Relaxed structures: PbGe3Si14C2

Biaxial strain was applied to PbGe3Si14C2 in the (100) plane. Positive strain is tensile. Indices refer to the conventional cell of the ordered crystal (Pm). The atoms and the rest of the lattice relaxed, so that the only stress is the imposed one.

PbGe3Si14C2 (Pm), relaxed in N12 (VASP):
{"group": "Pm", "cell": {"a": 6.475, "b": 3.748, "c": 15.558, "beta": 97.88}, "sites": [["C", "1a", 0.2531, 0, 0.7532], ["C", "1b", 0.7523, 0.5, 0.7569], ["Ge", "1a", 0.9051, 0, 0.719], ["Ge", "1b", 0.4059, 0.5, 0.7161], ["Ge", "1b", 0.5493, 0.5, 0.1453], ["Pb", "1a", 0.0469, 0, 0.1505], ["Si", "1a", 0.1058, 0, 0.3178], ["Si", "1a", 0.2939, 0, 0.8745], ["Si", "1a", 0.4585, 0, 0.3587], ["Si", "1a", 0.5066, 0, 0.5098], ["Si", "1a", 0.6424, 0, 0.9316], ["Si", "1a", 0.6719, 0, 0.0809], ["Si", "1a", 0.8539, 0, 0.5645], ["Si", "1b", 0.0011, 0.5, 0.5132], ["Si", "1b", 0.1473, 0.5, 0.928], ["Si", "1b", 0.2116, 0.5, 0.0759], ["Si", "1b", 0.3546, 0.5, 0.5601], ["Si", "1b", 0.5997, 0.5, 0.3025], ["Si", "1b", 0.7928, 0.5, 0.8789], ["Si", "1b", 0.9473, 0.5, 0.3626]]}

PbGe3Si14C2 (Pm), -2% biaxial strain in the (100) plane, relaxed in r2SCAN (VASP):
{"group": "Pm", "cell": {"a": 6.672, "b": 3.72, "c": 15.402, "beta": 97.98}, "sites": [["C", "1a", 0.2547, 0, 0.7519], ["C", "1b", 0.7552, 0.5, 0.7563], ["Ge", "1a", 0.9036, 0, 0.7193], ["Ge", "1b", 0.404, 0.5, 0.7157], ["Ge", "1b", 0.5478, 0.5, 0.1452], ["Pb", "1a", 0.0437, 0, 0.1496], ["Si", "1a", 0.11, 0, 0.3171], ["Si", "1a", 0.2917, 0, 0.8747], ["Si", "1a", 0.458, 0, 0.3579], ["Si", "1a", 0.5093, 0, 0.5105], ["Si", "1a", 0.6357, 0, 0.9317], ["Si", "1a", 0.6777, 0, 0.0829], ["Si", "1a", 0.8526, 0, 0.5645], ["Si", "1b", 0.0035, 0.5, 0.5136], ["Si", "1b", 0.1407, 0.5, 0.9283], ["Si", "1b", 0.2176, 0.5, 0.0778], ["Si", "1b", 0.3527, 0.5, 0.5596], ["Si", "1b", 0.6031, 0.5, 0.3022], ["Si", "1b", 0.7909, 0.5, 0.88], ["Si", "1b", 0.9475, 0.5, 0.3612]]}

PbGe3Si14C2 (Pm), -2% biaxial strain in the (100) plane, relaxed in PBEsol (GPAW):
{"group": "Pm", "cell": {"a": 6.669, "b": 3.703, "c": 15.459, "beta": 97.84}, "sites": [["C", "1a", 0.2539, 0, 0.7511], ["C", "1b", 0.7537, 0.5, 0.7556], ["Ge", "1a", 0.9041, 0, 0.7201], ["Ge", "1b", 0.4049, 0.5, 0.7161], ["Ge", "1b", 0.5472, 0.5, 0.1459], ["Pb", "1a", 0.0415, 0, 0.1509], ["Si", "1a", 0.1133, 0, 0.3179], ["Si", "1a", 0.2894, 0, 0.8737], ["Si", "1a", 0.4609, 0, 0.3588], ["Si", "1a", 0.5119, 0, 0.5109], ["Si", "1a", 0.6322, 0, 0.9309], ["Si", "1a", 0.6767, 0, 0.0816], ["Si", "1a", 0.8543, 0, 0.5654], ["Si", "1b", 0.0057, 0.5, 0.5139], ["Si", "1b", 0.1365, 0.5, 0.9275], ["Si", "1b", 0.2174, 0.5, 0.0765], ["Si", "1b", 0.3541, 0.5, 0.5601], ["Si", "1b", 0.6057, 0.5, 0.3024], ["Si", "1b", 0.7881, 0.5, 0.8789], ["Si", "1b", 0.9487, 0.5, 0.362]]}

PbGe3Si14C2 (Pm), -2% biaxial strain in the (100) plane, relaxed in N12 (VASP):
{"group": "Pm", "cell": {"a": 6.586, "b": 3.673, "c": 15.247, "beta": 97.8}, "sites": [["C", "1a", 0.2542, 0, 0.7511], ["C", "1b", 0.7527, 0.5, 0.7559], ["Ge", "1a", 0.9029, 0, 0.7199], ["Ge", "1b", 0.4048, 0.5, 0.7157], ["Ge", "1b", 0.5489, 0.5, 0.1466], ["Pb", "1a", 0.0416, 0, 0.1504], ["Si", "1a", 0.1129, 0, 0.319], ["Si", "1a", 0.2895, 0, 0.8736], ["Si", "1a", 0.4604, 0, 0.3588], ["Si", "1a", 0.5109, 0, 0.5107], ["Si", "1a", 0.6328, 0, 0.931], ["Si", "1a", 0.6739, 0, 0.0813], ["Si", "1a", 0.8535, 0, 0.5646], ["Si", "1b", 0.0051, 0.5, 0.514], ["Si", "1b", 0.1377, 0.5, 0.9272], ["Si", "1b", 0.2208, 0.5, 0.0756], ["Si", "1b", 0.3536, 0.5, 0.5592], ["Si", "1b", 0.606, 0.5, 0.3036], ["Si", "1b", 0.7887, 0.5, 0.8793], ["Si", "1b", 0.9492, 0.5, 0.3624]]}

PbGe3Si14C2 (Pm), -1% biaxial strain in the (100) plane, relaxed in r2SCAN (VASP):
{"group": "Pm", "cell": {"a": 6.615, "b": 3.758, "c": 15.559, "beta": 97.96}, "sites": [["C", "1a", 0.253, 0, 0.7531], ["C", "1b", 0.7529, 0.5, 0.757], ["Ge", "1a", 0.9046, 0, 0.7185], ["Ge", "1b", 0.4053, 0.5, 0.7155], ["Ge", "1b", 0.5473, 0.5, 0.1446], ["Pb", "1a", 0.046, 0, 0.1497], ["Si", "1a", 0.1075, 0, 0.3164], ["Si", "1a", 0.2932, 0, 0.8754], ["Si", "1a", 0.4577, 0, 0.3577], ["Si", "1a", 0.5078, 0, 0.5099], ["Si", "1a", 0.6397, 0, 0.9324], ["Si", "1a", 0.677, 0, 0.0832], ["Si", "1a", 0.8532, 0, 0.5642], ["Si", "1b", 0.0022, 0.5, 0.513], ["Si", "1b", 0.1446, 0.5, 0.9289], ["Si", "1b", 0.2135, 0.5, 0.0781], ["Si", "1b", 0.3536, 0.5, 0.5597], ["Si", "1b", 0.6009, 0.5, 0.3015], ["Si", "1b", 0.7924, 0.5, 0.8801], ["Si", "1b", 0.9473, 0.5, 0.3611]]}

PbGe3Si14C2 (Pm), -1% biaxial strain in the (100) plane, relaxed in PBEsol (GPAW):
{"group": "Pm", "cell": {"a": 6.612, "b": 3.74, "c": 15.617, "beta": 97.87}, "sites": [["C", "1a", 0.2543, 0, 0.7515], ["C", "1b", 0.7529, 0.5, 0.7559], ["Ge", "1a", 0.9037, 0, 0.7202], ["Ge", "1b", 0.4053, 0.5, 0.7159], ["Ge", "1b", 0.5478, 0.5, 0.1455], ["Pb", "1a", 0.0438, 0, 0.1519], ["Si", "1a", 0.1102, 0, 0.3183], ["Si", "1a", 0.2918, 0, 0.8733], ["Si", "1a", 0.4607, 0, 0.3591], ["Si", "1a", 0.5098, 0, 0.5107], ["Si", "1a", 0.6372, 0, 0.9312], ["Si", "1a", 0.6753, 0, 0.0812], ["Si", "1a", 0.8544, 0, 0.5659], ["Si", "1b", 0.0033, 0.5, 0.5139], ["Si", "1b", 0.141, 0.5, 0.927], ["Si", "1b", 0.2145, 0.5, 0.0754], ["Si", "1b", 0.3543, 0.5, 0.5604], ["Si", "1b", 0.6024, 0.5, 0.3018], ["Si", "1b", 0.7901, 0.5, 0.8784], ["Si", "1b", 0.9472, 0.5, 0.3626]]}

PbGe3Si14C2 (Pm), -1% biaxial strain in the (100) plane, relaxed in N12 (VASP):
{"group": "Pm", "cell": {"a": 6.517, "b": 3.711, "c": 15.403, "beta": 97.79}, "sites": [["C", "1a", 0.2539, 0, 0.7524], ["C", "1b", 0.7534, 0.5, 0.7565], ["Ge", "1a", 0.9052, 0, 0.7192], ["Ge", "1b", 0.4059, 0.5, 0.716], ["Ge", "1b", 0.5481, 0.5, 0.1457], ["Pb", "1a", 0.0443, 0, 0.1504], ["Si", "1a", 0.1082, 0, 0.3181], ["Si", "1a", 0.2928, 0, 0.8743], ["Si", "1a", 0.4585, 0, 0.3587], ["Si", "1a", 0.5083, 0, 0.5101], ["Si", "1a", 0.6392, 0, 0.9315], ["Si", "1a", 0.6727, 0, 0.0813], ["Si", "1a", 0.8535, 0, 0.5644], ["Si", "1b", 0.0027, 0.5, 0.5135], ["Si", "1b", 0.1441, 0.5, 0.9279], ["Si", "1b", 0.2143, 0.5, 0.0762], ["Si", "1b", 0.354, 0.5, 0.5598], ["Si", "1b", 0.6016, 0.5, 0.3028], ["Si", "1b", 0.7919, 0.5, 0.8792], ["Si", "1b", 0.9474, 0.5, 0.3624]]}

PbGe3Si14C2 (Pm), +1% biaxial strain in the (100) plane, relaxed in r2SCAN (VASP):
{"group": "Pm", "cell": {"a": 6.534, "b": 3.834, "c": 15.873, "beta": 98.01}, "sites": [["C", "1a", 0.2525, 0, 0.754], ["C", "1b", 0.7518, 0.5, 0.7576], ["Ge", "1a", 0.9051, 0, 0.7187], ["Ge", "1b", 0.4063, 0.5, 0.7159], ["Ge", "1b", 0.5489, 0.5, 0.1443], ["Pb", "1a", 0.0492, 0, 0.1504], ["Si", "1a", 0.1038, 0, 0.3165], ["Si", "1a", 0.2943, 0, 0.8747], ["Si", "1a", 0.4581, 0, 0.3581], ["Si", "1a", 0.5057, 0, 0.5097], ["Si", "1a", 0.6444, 0, 0.9321], ["Si", "1a", 0.6739, 0, 0.0818], ["Si", "1a", 0.8546, 0, 0.5648], ["Si", "1b", 0.0001, 0.5, 0.5131], ["Si", "1b", 0.149, 0.5, 0.9284], ["Si", "1b", 0.2087, 0.5, 0.0769], ["Si", "1b", 0.3553, 0.5, 0.5604], ["Si", "1b", 0.5978, 0.5, 0.3014], ["Si", "1b", 0.7932, 0.5, 0.8792], ["Si", "1b", 0.9473, 0.5, 0.362]]}

PbGe3Si14C2 (Pm), +1% biaxial strain in the (100) plane, relaxed in PBEsol (GPAW):
{"group": "Pm", "cell": {"a": 6.517, "b": 3.816, "c": 15.933, "beta": 98.03}, "sites": [["C", "1a", 0.2527, 0, 0.7535], ["C", "1b", 0.7518, 0.5, 0.7571], ["Ge", "1a", 0.9052, 0, 0.7194], ["Ge", "1b", 0.4062, 0.5, 0.7163], ["Ge", "1b", 0.5487, 0.5, 0.1445], ["Pb", "1a", 0.0493, 0, 0.1513], ["Si", "1a", 0.1039, 0, 0.3167], ["Si", "1a", 0.2951, 0, 0.874], ["Si", "1a", 0.459, 0, 0.3586], ["Si", "1a", 0.5056, 0, 0.5097], ["Si", "1a", 0.6454, 0, 0.9318], ["Si", "1a", 0.6742, 0, 0.0811], ["Si", "1a", 0.8546, 0, 0.5657], ["Si", "1b", 0.1496, 0.5, 0.928], ["Si", "1b", 0.207, 0.5, 0.0762], ["Si", "1b", 0.3551, 0.5, 0.5609], ["Si", "1b", 0.5973, 0.5, 0.301], ["Si", "1b", 0.7935, 0.5, 0.8784], ["Si", "1b", 0.9463, 0.5, 0.3625], ["Si", "1b", 0.9995, 0.5, 0.5131]]}

PbGe3Si14C2 (Pm), +1% biaxial strain in the (100) plane, relaxed in N12 (VASP):
{"group": "Pm", "cell": {"a": 6.444, "b": 3.786, "c": 15.714, "beta": 97.97}, "sites": [["C", "1a", 0.2524, 0, 0.754], ["C", "1b", 0.7514, 0.5, 0.7573], ["Ge", "1a", 0.9054, 0, 0.719], ["Ge", "1b", 0.4063, 0.5, 0.7162], ["Ge", "1b", 0.5501, 0.5, 0.1449], ["Pb", "1a", 0.0486, 0, 0.1506], ["Si", "1a", 0.1041, 0, 0.3176], ["Si", "1a", 0.2943, 0, 0.8745], ["Si", "1a", 0.4588, 0, 0.3588], ["Si", "1a", 0.5054, 0, 0.5096], ["Si", "1a", 0.6445, 0, 0.9317], ["Si", "1a", 0.6711, 0, 0.0805], ["Si", "1a", 0.8545, 0, 0.5646], ["Si", "1b", 0.1492, 0.5, 0.928], ["Si", "1b", 0.21, 0.5, 0.0756], ["Si", "1b", 0.3552, 0.5, 0.5602], ["Si", "1b", 0.5983, 0.5, 0.3023], ["Si", "1b", 0.793, 0.5, 0.8787], ["Si", "1b", 0.9475, 0.5, 0.3628], ["Si", "1b", 0.9998, 0.5, 0.5131]]}

PbGe3Si14C2 (Pm), +2% biaxial strain in the (100) plane, relaxed in r2SCAN (VASP):
{"group": "Pm", "cell": {"a": 6.508, "b": 3.872, "c": 16.031, "beta": 98.11}, "sites": [["C", "1a", 0.2516, 0, 0.7546], ["C", "1b", 0.7508, 0.5, 0.7581], ["Ge", "1a", 0.9056, 0, 0.7186], ["Ge", "1b", 0.4069, 0.5, 0.716], ["Ge", "1b", 0.5496, 0.5, 0.1439], ["Pb", "1a", 0.0507, 0, 0.1505], ["Si", "1a", 0.1026, 0, 0.3164], ["Si", "1a", 0.2941, 0, 0.8747], ["Si", "1a", 0.4586, 0, 0.3582], ["Si", "1a", 0.5049, 0, 0.5095], ["Si", "1a", 0.6456, 0, 0.9321], ["Si", "1a", 0.6732, 0, 0.0815], ["Si", "1a", 0.8554, 0, 0.5649], ["Si", "1b", 0.1502, 0.5, 0.9284], ["Si", "1b", 0.2074, 0.5, 0.0766], ["Si", "1b", 0.3561, 0.5, 0.5606], ["Si", "1b", 0.5968, 0.5, 0.3013], ["Si", "1b", 0.7929, 0.5, 0.879], ["Si", "1b", 0.9478, 0.5, 0.3622], ["Si", "1b", 0.9993, 0.5, 0.513]]}

PbGe3Si14C2 (Pm), +2% biaxial strain in the (100) plane, relaxed in PBEsol (GPAW):
{"group": "Pm", "cell": {"a": 6.488, "b": 3.854, "c": 16.09, "beta": 98.13}, "sites": [["C", "1a", 0.252, 0, 0.7541], ["C", "1b", 0.7511, 0.5, 0.7576], ["Ge", "1a", 0.9056, 0, 0.7193], ["Ge", "1b", 0.4066, 0.5, 0.7164], ["Ge", "1b", 0.5495, 0.5, 0.1441], ["Pb", "1a", 0.051, 0, 0.1514], ["Si", "1a", 0.1023, 0, 0.3166], ["Si", "1a", 0.2953, 0, 0.874], ["Si", "1a", 0.4593, 0, 0.3586], ["Si", "1a", 0.5044, 0, 0.5095], ["Si", "1a", 0.6472, 0, 0.9319], ["Si", "1a", 0.6736, 0, 0.0808], ["Si", "1a", 0.8551, 0, 0.5658], ["Si", "1b", 0.1513, 0.5, 0.9281], ["Si", "1b", 0.2055, 0.5, 0.076], ["Si", "1b", 0.3557, 0.5, 0.5611], ["Si", "1b", 0.596, 0.5, 0.3008], ["Si", "1b", 0.7936, 0.5, 0.8782], ["Si", "1b", 0.9466, 0.5, 0.3627], ["Si", "1b", 0.9983, 0.5, 0.513]]}

PbGe3Si14C2 (Pm), +2% biaxial strain in the (100) plane, relaxed in N12 (VASP):
{"group": "Pm", "cell": {"a": 6.416, "b": 3.823, "c": 15.869, "beta": 98.07}, "sites": [["C", "1a", 0.2515, 0, 0.7547], ["C", "1b", 0.7506, 0.5, 0.7579], ["Ge", "1a", 0.9058, 0, 0.719], ["Ge", "1b", 0.4065, 0.5, 0.7163], ["Ge", "1b", 0.5509, 0.5, 0.1446], ["Pb", "1a", 0.0502, 0, 0.1506], ["Si", "1a", 0.1027, 0, 0.3174], ["Si", "1a", 0.2943, 0, 0.8745], ["Si", "1a", 0.4592, 0, 0.3588], ["Si", "1a", 0.5045, 0, 0.5094], ["Si", "1a", 0.6461, 0, 0.9318], ["Si", "1a", 0.6705, 0, 0.0803], ["Si", "1a", 0.8552, 0, 0.5647], ["Si", "1b", 0.1508, 0.5, 0.9281], ["Si", "1b", 0.2086, 0.5, 0.0753], ["Si", "1b", 0.3559, 0.5, 0.5603], ["Si", "1b", 0.5971, 0.5, 0.3022], ["Si", "1b", 0.793, 0.5, 0.8785], ["Si", "1b", 0.948, 0.5, 0.3629], ["Si", "1b", 0.9989, 0.5, 0.5129]]}

PbGe3Si14C2 (Pm), +2% biaxial strain in the (100) plane, other dimensions held, relaxed in r2SCAN (VASP):
{"group": "Pm", "cell": {"a": 6.568, "b": 3.872, "c": 16.031, "beta": 98.09}, "sites": [["C", "1a", 0.2521, 0, 0.7548], ["C", "1b", 0.7515, 0.5, 0.7582], ["Ge", "1a", 0.9054, 0, 0.7187], ["Ge", "1b", 0.4066, 0.5, 0.7161], ["Ge", "1b", 0.5489, 0.5, 0.1439], ["Pb", "1a", 0.0496, 0, 0.1499], ["Si", "1a", 0.1034, 0, 0.3162], ["Si", "1a", 0.2941, 0, 0.8748], ["Si", "1a", 0.4579, 0, 0.3581], ["Si", "1a", 0.5054, 0, 0.5097], ["Si", "1a", 0.6445, 0, 0.932], ["Si", "1a", 0.6736, 0, 0.0817], ["Si", "1a", 0.855, 0, 0.5646], ["Si", "1b", 0.0001, 0.5, 0.513], ["Si", "1b", 0.1493, 0.5, 0.9284], ["Si", "1b", 0.2083, 0.5, 0.0768], ["Si", "1b", 0.3556, 0.5, 0.5604], ["Si", "1b", 0.5977, 0.5, 0.3016], ["Si", "1b", 0.793, 0.5, 0.8791], ["Si", "1b", 0.9479, 0.5, 0.362]]}

PbGe3Si14C2 (Pm), +2% biaxial strain in the (100) plane, other dimensions held, relaxed in PBEsol (GPAW):
{"group": "Pm", "cell": {"a": 6.552, "b": 3.854, "c": 16.09, "beta": 98.18}, "sites": [["C", "1a", 0.2523, 0, 0.7543], ["C", "1b", 0.7517, 0.5, 0.7577], ["Ge", "1a", 0.9054, 0, 0.7193], ["Ge", "1b", 0.4063, 0.5, 0.7165], ["Ge", "1b", 0.5491, 0.5, 0.1442], ["Pb", "1a", 0.05, 0, 0.1507], ["Si", "1a", 0.1031, 0, 0.3163], ["Si", "1a", 0.295, 0, 0.8742], ["Si", "1a", 0.4585, 0, 0.3586], ["Si", "1a", 0.505, 0, 0.5097], ["Si", "1a", 0.6458, 0, 0.9317], ["Si", "1a", 0.674, 0, 0.081], ["Si", "1a", 0.8547, 0, 0.5654], ["Si", "1b", 0.1502, 0.5, 0.9281], ["Si", "1b", 0.2069, 0.5, 0.0762], ["Si", "1b", 0.3553, 0.5, 0.561], ["Si", "1b", 0.597, 0.5, 0.3013], ["Si", "1b", 0.7936, 0.5, 0.8784], ["Si", "1b", 0.9469, 0.5, 0.3624], ["Si", "1b", 0.9993, 0.5, 0.513]]}

PbGe3Si14C2 (Pm), +2% biaxial strain in the (100) plane, other dimensions held, relaxed in N12 (VASP):
{"group": "Pm", "cell": {"a": 6.477, "b": 3.823, "c": 15.869, "beta": 98.03}, "sites": [["C", "1a", 0.2523, 0, 0.7548], ["C", "1b", 0.7516, 0.5, 0.758], ["Ge", "1a", 0.9062, 0, 0.7189], ["Ge", "1b", 0.4068, 0.5, 0.7163], ["Ge", "1b", 0.5499, 0.5, 0.1446], ["Pb", "1a", 0.0489, 0, 0.15], ["Si", "1a", 0.1034, 0, 0.3172], ["Si", "1a", 0.2942, 0, 0.8747], ["Si", "1a", 0.4583, 0, 0.3588], ["Si", "1a", 0.5051, 0, 0.5095], ["Si", "1a", 0.6448, 0, 0.9317], ["Si", "1a", 0.6708, 0, 0.0805], ["Si", "1a", 0.8548, 0, 0.5643], ["Si", "1b", 0.1496, 0.5, 0.9281], ["Si", "1b", 0.2094, 0.5, 0.0755], ["Si", "1b", 0.3554, 0.5, 0.5601], ["Si", "1b", 0.5979, 0.5, 0.3026], ["Si", "1b", 0.793, 0.5, 0.8787], ["Si", "1b", 0.9479, 0.5, 0.3627], ["Si", "1b", 0.9998, 0.5, 0.5128]]}
